Relaxed structures: In2Ga2N3Sb

In In2Ga2N3Sb, a fraction x of the Ga atoms was replaced by Al. Every composition used one cell of 8 atoms with 2 of these sites, and the atoms and the lattice relaxed.

In2Ga2N3Sb (Pm), relaxed in r2SCAN (our DFT code):
{"group": "Pm", "cell": {"a": 5.951, "b": 3.563, "c": 6.434, "beta": 90.84}, "sites": [["Ga", "1a", 0.4629, 0, 0.7188], ["Ga", "1b", 0.4668, 0.5, 0.1064], ["In", "1a", 0.0907, 0, 0.3354], ["In", "1b", 0.978, 0.5, 0.832], ["N", "1a", 0.1339, 0, 0.6854], ["N", "1b", 0.1453, 0.5, 0.1415], ["N", "1b", 0.5901, 0.5, 0.8317], ["Sb", "1a", 0.6323, 0, 0.3489]]}

In2Ga2N3Sb (Pm), relaxed in PBEsol (our DFT code):
{"group": "Pm", "cell": {"a": 5.949, "b": 3.525, "c": 6.447, "beta": 91.01}, "sites": [["Ga", "1a", 0.4618, 0, 0.72], ["Ga", "1b", 0.4657, 0.5, 0.1042], ["In", "1a", 0.0927, 0, 0.3363], ["In", "1b", 0.9766, 0.5, 0.8313], ["N", "1a", 0.133, 0, 0.6842], ["N", "1b", 0.1447, 0.5, 0.1404], ["N", "1b", 0.5912, 0.5, 0.8314], ["Sb", "1a", 0.6341, 0, 0.3521]]}

In2Ga2N3Sb (Pm), relaxed in SOGGA11 (VASP):
{"group": "Pm", "cell": {"a": 6.0, "b": 3.517, "c": 6.498, "beta": 91.18}, "sites": [["Ga", "1a", 0.4563, 0, 0.7238], ["Ga", "1b", 0.4653, 0.5, 0.0999], ["In", "1a", 0.1001, 0, 0.3377], ["In", "1b", 0.9727, 0.5, 0.8317], ["N", "1a", 0.1318, 0, 0.6839], ["N", "1b", 0.1477, 0.5, 0.1386], ["N", "1b", 0.5884, 0.5, 0.8294], ["Sb", "1a", 0.6378, 0, 0.355]]}

In2Ga2N3Sb (Pm), relaxed in r2SCAN+SOC (our DFT code):
{"group": "Pm", "cell": {"a": 5.949, "b": 3.564, "c": 6.43, "beta": 90.83}, "sites": [["Ga", "1a", 0.4631, 0, 0.7188], ["Ga", "1b", 0.467, 0.5, 0.1066], ["In", "1a", 0.0904, 0, 0.3353], ["In", "1b", 0.978, 0.5, 0.832], ["N", "1a", 0.1339, 0, 0.6854], ["N", "1b", 0.1453, 0.5, 0.1416], ["N", "1b", 0.5902, 0.5, 0.8316], ["Sb", "1a", 0.6322, 0, 0.3488]]}

In2Ga2N3Sb (Pm), relaxed in HSE06 (our DFT code):
{"group": "Pm", "cell": {"a": 5.951, "b": 3.539, "c": 6.445, "beta": 90.86}, "sites": [["Ga", "1a", 0.4623, 0, 0.7191], ["Ga", "1b", 0.4657, 0.5, 0.1053], ["In", "1a", 0.0907, 0, 0.3354], ["In", "1b", 0.9787, 0.5, 0.832], ["N", "1a", 0.1333, 0, 0.6842], ["N", "1b", 0.1449, 0.5, 0.1412], ["N", "1b", 0.5912, 0.5, 0.8324], ["Sb", "1a", 0.6332, 0, 0.3504]]}

In2Ga2N3Sb (Pm), relaxed in HISS (our DFT code):
{"group": "Pm", "cell": {"a": 5.909, "b": 3.519, "c": 6.392, "beta": 90.79}, "sites": [["Ga", "1a", 0.4631, 0, 0.718], ["Ga", "1b", 0.4657, 0.5, 0.1056], ["In", "1a", 0.0892, 0, 0.3356], ["In", "1b", 0.9793, 0.5, 0.8326], ["N", "1a", 0.1338, 0, 0.6847], ["N", "1b", 0.1451, 0.5, 0.142], ["N", "1b", 0.5911, 0.5, 0.8324], ["Sb", "1a", 0.6327, 0, 0.3491]]}

In2Ga2N3Sb (Pm), relaxed in LDA (CP2K):
{"group": "Pm", "cell": {"a": 5.914, "b": 3.519, "c": 6.392, "beta": 90.94}, "sites": [["Ga", "1a", 0.4636, 0, 0.7187], ["Ga", "1b", 0.4674, 0.5, 0.1059], ["In", "1a", 0.0892, 0, 0.3362], ["In", "1b", 0.977, 0.5, 0.8318], ["N", "1a", 0.1336, 0, 0.6847], ["N", "1b", 0.1451, 0.5, 0.1413], ["N", "1b", 0.592, 0.5, 0.831], ["Sb", "1a", 0.6323, 0, 0.3504]]}

In2AlGaN3Sb (Pm), relaxed in PBEsol (our DFT code):
{"group": "Pm", "cell": {"a": 5.939, "b": 3.5, "c": 6.445, "beta": 90.21}, "sites": [["Al", "1b", 0.4593, 0.5, 0.0993], ["Ga", "1a", 0.4629, 0, 0.7218], ["In", "1a", 0.0938, 0, 0.336], ["In", "1b", 0.9753, 0.5, 0.8321], ["N", "1a", 0.1333, 0, 0.6823], ["N", "1b", 0.1504, 0.5, 0.1369], ["N", "1b", 0.5905, 0.5, 0.8388], ["Sb", "1a", 0.6344, 0, 0.3528]]}

In2AlGaN3Sb (Pm), relaxed in SOGGA11 (VASP):
{"group": "Pm", "cell": {"a": 5.981, "b": 3.499, "c": 6.484, "beta": 90.35}, "sites": [["Al", "1b", 0.4585, 0.5, 0.095], ["Ga", "1a", 0.4584, 0, 0.7238], ["In", "1a", 0.1, 0, 0.3379], ["In", "1b", 0.9722, 0.5, 0.8333], ["N", "1a", 0.1326, 0, 0.6828], ["N", "1b", 0.1547, 0.5, 0.1362], ["N", "1b", 0.5869, 0.5, 0.838], ["Sb", "1a", 0.6368, 0, 0.3529]]}

In2AlGaN3Sb (Pm), relaxed in r2SCAN+SOC (our DFT code):
{"group": "Pm", "cell": {"a": 5.92, "b": 3.558, "c": 6.411, "beta": 90.07}, "sites": [["Al", "1b", 0.4614, 0.5, 0.1029], ["Ga", "1a", 0.4644, 0, 0.7197], ["In", "1a", 0.0916, 0, 0.3345], ["In", "1b", 0.9765, 0.5, 0.8326], ["N", "1a", 0.1334, 0, 0.6845], ["N", "1b", 0.1517, 0.5, 0.1381], ["N", "1b", 0.5888, 0.5, 0.8394], ["Sb", "1a", 0.6322, 0, 0.3483]]}

In2AlGaN3Sb (Pm), relaxed in HSE06 (our DFT code):
{"group": "Pm", "cell": {"a": 5.92, "b": 3.535, "c": 6.418, "beta": 90.07}, "sites": [["Al", "1b", 0.4604, 0.5, 0.1017], ["Ga", "1a", 0.4636, 0, 0.7202], ["In", "1a", 0.0922, 0, 0.3348], ["In", "1b", 0.9771, 0.5, 0.8328], ["N", "1a", 0.1327, 0, 0.6837], ["N", "1b", 0.1512, 0.5, 0.1381], ["N", "1b", 0.5898, 0.5, 0.8397], ["Sb", "1a", 0.633, 0, 0.3491]]}

In2AlGaN3Sb (Pm), relaxed in HISS (our DFT code):
{"group": "Pm", "cell": {"a": 5.882, "b": 3.511, "c": 6.38, "beta": 90.08}, "sites": [["Al", "1b", 0.46, 0.5, 0.1015], ["Ga", "1a", 0.4642, 0, 0.7194], ["In", "1a", 0.0911, 0, 0.3349], ["In", "1b", 0.9777, 0.5, 0.8329], ["N", "1a", 0.1333, 0, 0.6839], ["N", "1b", 0.1508, 0.5, 0.1385], ["N", "1b", 0.59, 0.5, 0.8396], ["Sb", "1a", 0.6329, 0, 0.3492]]}

In2AlGaN3Sb (Pm), relaxed in LDA (CP2K):
{"group": "Pm", "cell": {"a": 5.892, "b": 3.5, "c": 6.373, "beta": 90.04}, "sites": [["Al", "1b", 0.4607, 0.5, 0.1012], ["Ga", "1a", 0.4649, 0, 0.7206], ["In", "1a", 0.0905, 0, 0.3357], ["In", "1b", 0.9754, 0.5, 0.8328], ["N", "1a", 0.1335, 0, 0.683], ["N", "1b", 0.152, 0.5, 0.1376], ["N", "1b", 0.5908, 0.5, 0.8395], ["Sb", "1a", 0.6322, 0, 0.3496]]}

In2Al2N3Sb (Pm), relaxed in PBEsol (our DFT code):
{"group": "Pm", "cell": {"a": 5.906, "b": 3.454, "c": 6.475, "beta": 91.22}, "sites": [["Al", "1a", 0.4602, 0, 0.7256], ["Al", "1b", 0.4599, 0.5, 0.0971], ["In", "1a", 0.0977, 0, 0.3376], ["In", "1b", 0.9755, 0.5, 0.8305], ["N", "1a", 0.1407, 0, 0.6851], ["N", "1b", 0.1501, 0.5, 0.136], ["N", "1b", 0.5794, 0.5, 0.8324], ["Sb", "1a", 0.6364, 0, 0.3557]]}

In2Al2N3Sb (Pm), relaxed in SOGGA11 (VASP):
{"group": "Pm", "cell": {"a": 5.967, "b": 3.428, "c": 6.532, "beta": 91.35}, "sites": [["Al", "1a", 0.4563, 0, 0.7274], ["Al", "1b", 0.4573, 0.5, 0.0921], ["In", "1a", 0.1025, 0, 0.3401], ["In", "1b", 0.9732, 0.5, 0.831], ["N", "1a", 0.143, 0, 0.6838], ["N", "1b", 0.1543, 0.5, 0.1353], ["N", "1b", 0.575, 0.5, 0.8327], ["Sb", "1a", 0.6384, 0, 0.3576]]}

In2Al2N3Sb (Pm), relaxed in HSE06 (our DFT code):
{"group": "Pm", "cell": {"a": 5.876, "b": 3.494, "c": 6.435, "beta": 91.03}, "sites": [["Al", "1a", 0.4607, 0, 0.7244], ["Al", "1b", 0.4618, 0.5, 0.1], ["In", "1a", 0.0958, 0, 0.3358], ["In", "1b", 0.9775, 0.5, 0.8309], ["N", "1a", 0.1401, 0, 0.6867], ["N", "1b", 0.1508, 0.5, 0.1371], ["N", "1b", 0.579, 0.5, 0.8329], ["Sb", "1a", 0.6344, 0, 0.3524]]}

In2Al2N3Sb (Pm), relaxed in HISS (our DFT code):
{"group": "Pm", "cell": {"a": 5.841, "b": 3.475, "c": 6.403, "beta": 90.97}, "sites": [["Al", "1a", 0.4609, 0, 0.7234], ["Al", "1b", 0.4616, 0.5, 0.1], ["In", "1a", 0.095, 0, 0.3357], ["In", "1b", 0.9782, 0.5, 0.8314], ["N", "1a", 0.1397, 0, 0.6867], ["N", "1b", 0.1506, 0.5, 0.1375], ["N", "1b", 0.5798, 0.5, 0.8334], ["Sb", "1a", 0.6343, 0, 0.3518]]}
